Crystal record: Sr2CaRuS6 (I4/m)

Sr2CaRuS6 was built from Sr2CaRuO6 (I4/m) by replacing O by S.

How was it computed?
Structure relaxed by r2SCAN in a DFT program. Relaxed separately: the hybrid HSE06 and PBEsol.

Computing times, on virtual CPUs of a shared AMD EPYC server
Method | k-points | One run
r2SCAN | 7×7×7 | 88 s on 1 CPU
PBEsol | 7×7×7 | 54 s on 1 CPU
HSE06 | 7×7×7 | 71 s on 8 CPUs
PBEsol+DMFT (w2dynamics) | 6×6×6 | not given
One run is the wall time to compute the 10-atom cell from scratch, at fixed geometry with those k-points, plus any analysis of its bands, orbitals and charges, which differs between methods. DMFT's k-points and times are for primitive cells, which can have fewer atoms, and one run covers its bands and all the iterations of its loop.

A machine-learned potential finds that this structure, once disturbed, distorts and gains at least 8 meV per atom. The formation energy's elemental references include the S8 molecule.

Where are the atoms?
The crystal is tetragonal (I4/m). Its primitive cell in extended XYZ format, in Å:
10
Lattice="-3.1595 3.1595 5.5938 3.1595 -3.1595 5.5938 3.1595 3.1595 -5.5938" pbc="T T T"
S 0 0 2.997
S 0 0 8.191
S 0.871 2.512 0
S 2.289 0.647 5.594
S 3.807 0.871 0
S -0.647 2.289 5.594
Ca 0 0 0
Sr 0 3.159 2.797
Sr 3.159 0 2.797
Ru 0 0 5.594

Sr has 8 S at 3.00 to 3.17 Å; Ca has 6 S at 2.66 to 3.00 Å; Ru has 6 S at 2.38 to 2.60 Å.

What does the calculation predict?
Property | r2SCAN | HSE06 | PBEsol
Band gap (eV) | 0.17 | 1.26 | 0.00
Formation energy (eV/atom) | −1.417 | −1.344 | −1.247
Volume per atom (Å³) | 22.34 | 22.22 | 21.56
Bulk modulus (GPa) | n/a | n/a | 71
Harmonic-mean electron mass (m_e) | n/a | 0.525 | n/a
Harmonic-mean hole mass (m_e) | n/a | 1.23 | n/a

Dynamical mean-field theory (PBEsol+DMFT in w2dynamics; U = 4.8 eV and J = 0.62 eV on Ru d; a static U of 3 eV on S p) describes the paramagnet at 600 K. Such results depend on U and J, and a gap is typically 0.6 eV off. The paramagnet is an insulator, whose states are 69% Ru d just below the gap and 57% just above. It has a gap of about 0.3 eV and no large unscreened d moment.

What is known of its stability?
At 0 K, r2SCAN finds it unstable, with imaginary vibration at the zone centre (down to 62i cm⁻¹).